Computed properties of Ta3NbS8 (R-3m)

This crystal was derived from TaS2 (R-3m) by replacing 25% of the Ta by Nb in an ordered pattern.

The geometry is from r2SCAN+D3(BJ) (our DFT code, 500 eV cutoff) under symmetry constraints. Single-point runs followed with the hybrid HSE06+D3(BJ) (our DFT code). Values from rVV10 (our DFT code) follow a separate relaxation.

Computing times, on virtual CPUs of a shared AMD EPYC server
Method | k-points | One run
r2SCAN+D3(BJ) (our DFT code) | 6×6×6 | 42 s on 1 CPU
r2SCAN+D3(BJ) (VASP) | 6×6×6 | not given
rVV10 (our DFT code) | 6×6×6 | 26 s on 1 CPU
mBEEF (VASP) | 6×6×6 | not given
r2SCAN (our DFT code) | 6×6×6 | 35 s on 1 CPU
HSE06+D3(BJ) (our DFT code) | 6×6×6 | 42 s on 8 CPUs
PBEsol+DMFT (w2dynamics) | 6×6×6 | not given
One run is the wall time to compute the 12-atom cell from scratch, at fixed geometry with those k-points, plus any analysis of its bands, orbitals and charges, which differs between methods. DMFT's k-points and times are for primitive cells, which can have fewer atoms, and one run covers its bands and all the iterations of its loop.

The formation energy's elemental references include the S8 molecule. HSE06+D3(BJ) tends to make a metal's bands too wide and its moments too large, so a GGA is often nearer to measurement. The density of states is a broadened average over interpolated bands, and can be 20% or more from the value at the Fermi level itself.

data_Ta3NbS8
_symmetry_space_group_name_H-M 'R-3m'
_symmetry_Int_Tables_number 166
_cell_length_a 6.732
_cell_length_b 6.732
_cell_length_c 18.146
_cell_angle_alpha 90
_cell_angle_beta 90
_cell_angle_gamma 120
loop_
_atom_site_label
_atom_site_fract_x
_atom_site_fract_y
_atom_site_fract_z
S1 0 0 0.2498
S2 0.1678 0.3357 0.0838
Nb1 0 0 0
Ta1 0 0.5 0

At 0 K, rVV10 finds no imaginary vibration at the zone centre.

Property | Method and value
Formation energy (eV/atom) | r2SCAN+D3(BJ) gives −1.258, rVV10 gives −1.135
Volume per atom (Å³) | r2SCAN+D3(BJ) gives 19.78, rVV10 gives 20.38
Bulk modulus (GPa) | rVV10 gives 47
Density of states within 0.4 eV of E_F (states/eV per atom) | r2SCAN+D3(BJ) gives 0.47, HSE06+D3(BJ) gives 0.40, rVV10 gives 0.51
Shear modulus (GPa) | rVV10 gives 22

It has no band gap in r2SCAN+D3(BJ), and the states at the Fermi level are mainly Ta d and Nb d. It has none in HSE06+D3(BJ) either. Dynamical mean-field theory (PBEsol+DMFT in w2dynamics; U = 3 eV and J = 0.48 eV on Nb d; a static U of 3 eV on S p) describes the paramagnet at 600 K. Such results depend on U and J, and some true Mott insulators stay metals. The paramagnet is a Fermi liquid. It has a mass enhancement of 1.0 and no large unscreened d moment.